Relaxed structures: MgSn2GeO4

In MgSn2GeO4, every Mg atom was replaced by Zn or Cd. Each began in the structure of MgSn2GeO4, and the atoms and the lattice relaxed within its symmetry.

CdSn2GeO4 (Cm), held on the lattice of MgSn2GeO4, relaxed in rev-vdW-DF2 (VASP):
{"group": "Cm", "cell": {"a": 5.447, "b": 5.428, "c": 9.525, "beta": 105.09}, "sites": [["Cd", "2a", 0.0685, 0, 0.6454], ["Ge", "2a", 0.376, 0, 0.1118], ["O", "4b", 0.1048, 0.2632, 0.2401], ["O", "4b", 0.3745, 0.2504, 0.7695], ["Sn", "2a", 0.1751, 0.5, 0.8778], ["Sn", "2a", 0.4219, 0.5, 0.3459]]}
